CaMgTaN3 (P21/m)

The starting structure is a calculated one from the Alexandria database (agm005040105).

HSE06: hybrid DFT (VASP), gave the structure
r2SCAN: meta-GGA DFT (VASP), relaxed for itself
PET-MAD-S 1.6: machine-learned potential, relaxed for itself

Computing times, on virtual CPUs of a shared Intel Xeon server
Method | k-points | One run
HSE06 (VASP) | 3×5×2 | 14 min on 16 CPUs
r2SCAN (VASP) | 4×8×3 | 3 min on 2 CPUs
r2SCAN-L (VASP) | 4×8×3 | 2.6 min on 2 CPUs
PET-MAD-S 1.6 | n/a | under 1 s on 1 CPU
One run is the wall time to compute the 12-atom cell from scratch, at fixed geometry with those k-points, plus any analysis of its bands, orbitals and charges, which differs between methods. Semilocal runs correct the energies, forces and stresses of HSE06 (VASP) for a coarse k-mesh, and a single run's time leaves them out.

The HSE06 k-mesh is coarse, which can put its gap about 0.05 eV off.

Property | HSE06 | r2SCAN | PET-MAD-S 1.6
Band gap (eV) | 1.91 | 1.29 | n/a
Formation energy (eV/atom) | −1.211 | −1.370 | −1.380
Volume per atom (Å³) | 11.91 | 11.93 | 11.73
Bulk modulus (GPa) | n/a | n/a | 144
Harmonic-mean electron mass (m_e) | n/a | 0.509 | n/a
Harmonic-mean hole mass (m_e) | n/a | 0.82 | n/a

In HSE06 the gap is indirect; the conduction edge is mainly Ta d.

At 0 K, PBEsol in the program VASP finds it unstable, with imaginary vibration at the zone centre (down to 73i cm⁻¹).

{"space_group": "P21/m (No. 11)", "abc_angstrom": [5.868, 3.127, 7.79], "angles": [90, 91.81, 90], "sites": [["N", "2e", 0.8573, 0.25, 0.1718], ["N", "2e", 0.425, 0.75, 0.1763], ["N", "2e", 0.2883, 0.25, 0.5198], ["Mg", "2e", 0.727, 0.75, 0.0058], ["Ca", "2e", 0.0841, 0.75, 0.3261], ["Ta", "2e", 0.5962, 0.25, 0.3174]]}

Ca has 6 N at 2.35 to 2.53 Å; Mg has 5 N at 2.15 to 2.27 Å; Ta has 6 N at 1.94 to 2.44 Å.